Relaxed structures: SnSi2Ge3

A uniaxial stress strained SnSi2Ge3 along [1-100]. Positive strain is tensile. The atoms and the rest of the lattice relaxed, so that the only stress is the imposed one.

SnSi2Ge3 (P3m1), +0.8% uniaxial strain along [1-100], relaxed in PBEsol (GPAW):
{"group": "Cm", "cell": {"a": 7.077, "b": 4.044, "c": 9.971, "beta": 90.15}, "sites": [["Ge", "2a", 0.0003, 0, 0.9956], ["Ge", "2a", 0.166, 0.5, 0.4329], ["Ge", "2a", 0.4998, 0.5, 0.7475], ["Si", "2a", 0.1671, 0.5, 0.6728], ["Si", "2a", 0.333, 0, 0.0709], ["Sn", "2a", 0.3338, 0, 0.3304]]}

SnSi2Ge3 (P3m1), +1.6% uniaxial strain along [1-100], relaxed in PBEsol (GPAW):
{"group": "Cm", "cell": {"a": 7.134, "b": 4.035, "c": 9.959, "beta": 90.29}, "sites": [["Ge", "2a", 0.0006, 0, 0.9958], ["Ge", "2a", 0.1653, 0.5, 0.4326], ["Ge", "2a", 0.4995, 0.5, 0.7473], ["Si", "2a", 0.1675, 0.5, 0.6729], ["Si", "2a", 0.3327, 0, 0.0708], ["Sn", "2a", 0.3343, 0, 0.3306]]}

SnSi2Ge3 (P3m1), +2.4% uniaxial strain along [1-100], relaxed in PBEsol (GPAW):
{"group": "Cm", "cell": {"a": 7.19, "b": 4.026, "c": 9.948, "beta": 90.42}, "sites": [["Ge", "2a", 0.0009, 0, 0.996], ["Ge", "2a", 0.1647, 0.5, 0.4324], ["Ge", "2a", 0.4993, 0.5, 0.7471], ["Si", "2a", 0.1678, 0.5, 0.673], ["Si", "2a", 0.3325, 0, 0.0706], ["Sn", "2a", 0.3348, 0, 0.3309]]}

SnSi2Ge3 (P3m1), +2.4% uniaxial strain along [1-100], other dimensions held, relaxed in PBEsol (GPAW):
{"group": "Cm", "cell": {"a": 7.19, "b": 4.054, "c": 9.983, "beta": 90.0}, "sites": [["Ge", "2a", 0.0006, 0, 0.0041], ["Ge", "2a", 0.1651, 0.5, 0.5677], ["Ge", "2a", 0.4993, 0.5, 0.2529], ["Si", "2a", 0.1676, 0.5, 0.3272], ["Si", "2a", 0.3324, 0, 0.9292], ["Sn", "2a", 0.3349, 0, 0.6689]]}
